Relaxed structures: CoPtAl2

Films of CoPtAl2 with (010) faces were cut to different thicknesses. Each has the bulk's composition, and bare surfaces. Indices refer to the conventional cell of the ordered crystal (Pmc21). The in-plane lattice was held at the bulk's, and all atoms relaxed.

The (010) surface of CoPtAl2 (Pmc21), 5.2 Å film, relaxed in PBEsol (GPAW):
8
Lattice="5.1847 0 0 0 4.0445 0 0 0 17.3296" pbc="T T F"
Al 1.738 0 6.647
Pt 0.762 2.022 7.448
Al 3.392 2.022 7.408
Co 4.477 0 8.279
Co 1.885 0 9.051
Al 0.8 2.022 9.921
Pt 3.354 2.022 9.881
Al 4.331 0 10.682

The (010) surface of CoPtAl2 (Pmc21), 10.3 Å film, relaxed in PBEsol (GPAW):
16
Lattice="5.1847 0 0 0 4.0445 0 0 0 22.4833" pbc="T T F"
Pt 0.354 2.022 6.741
Al 1.717 0 6.91
Al 3.33 2.022 8.027
Co 4.697 0 8.198
Co 2.352 0 9.174
Al 0.795 2.022 9.176
Al 4.554 0 10.541
Pt 2.94 2.022 10.721
Pt 0.348 2.022 11.762
Al 1.962 0 11.943
Co 4.944 0 13.309
Al 3.387 2.022 13.307
Co 2.104 0 14.285
Al 0.737 2.022 14.456
Al 4.31 0 15.574
Pt 2.947 2.022 15.742

The (010) surface of CoPtAl2 (Pmc21), 15.5 Å film, relaxed in PBEsol (GPAW):
24
Lattice="5.1847 0 0 0 4.0445 0 0 0 27.637" pbc="T T F"
Pt 0.338 2.022 6.709
Al 1.719 0 6.918
Co 4.666 0 8.138
Al 3.326 2.022 8.073
Al 0.785 2.022 9.134
Co 2.318 0 9.192
Al 4.515 0 10.49
Pt 2.89 2.022 10.76
Pt 0.306 2.022 11.678
Al 1.914 0 12.035
Co 4.889 0 13.273
Al 3.442 2.022 13.348
Al 0.85 2.022 14.289
Co 2.297 0 14.364
Al 4.507 0 15.602
Pt 2.898 2.022 15.959
Pt 0.298 2.022 16.877
Al 1.923 0 17.147
Co 4.91 0 18.445
Al 3.377 2.022 18.503
Co 2.073 0 19.499
Al 0.734 2.022 19.564
Al 4.311 0 20.719
Pt 2.93 2.022 20.928

The (010) surface of CoPtAl2 (Pmc21), 20.6 Å film, relaxed in PBEsol (GPAW):
32
Lattice="5.1847 0 0 0 4.0445 0 0 0 32.7907" pbc="T T F"
Pt 0.331 2.022 6.694
Al 1.713 0 6.903
Co 4.666 0 8.13
Al 3.327 2.022 8.065
Al 0.786 2.022 9.122
Co 2.325 0 9.172
Al 4.51 0 10.48
Pt 2.882 2.022 10.752
Pt 0.298 2.022 11.666
Al 1.905 0 12.033
Co 4.852 0 13.247
Al 3.421 2.022 13.35
Al 0.833 2.022 14.267
Co 2.27 0 14.363
Al 4.483 0 15.585
Pt 2.876 2.022 15.967
Pt 0.283 2.022 16.824
Al 1.891 0 17.205
Co 4.863 0 18.428
Al 3.425 2.022 18.524
Al 0.828 2.022 19.441
Co 2.259 0 19.544
Al 4.497 0 20.757
Pt 2.89 2.022 21.125
Pt 0.29 2.022 22.038
Al 1.917 0 22.311
Co 4.917 0 23.619
Al 3.379 2.022 23.668
Co 2.074 0 24.66
Al 0.735 2.022 24.726
Al 4.305 0 25.888
Pt 2.924 2.022 26.097
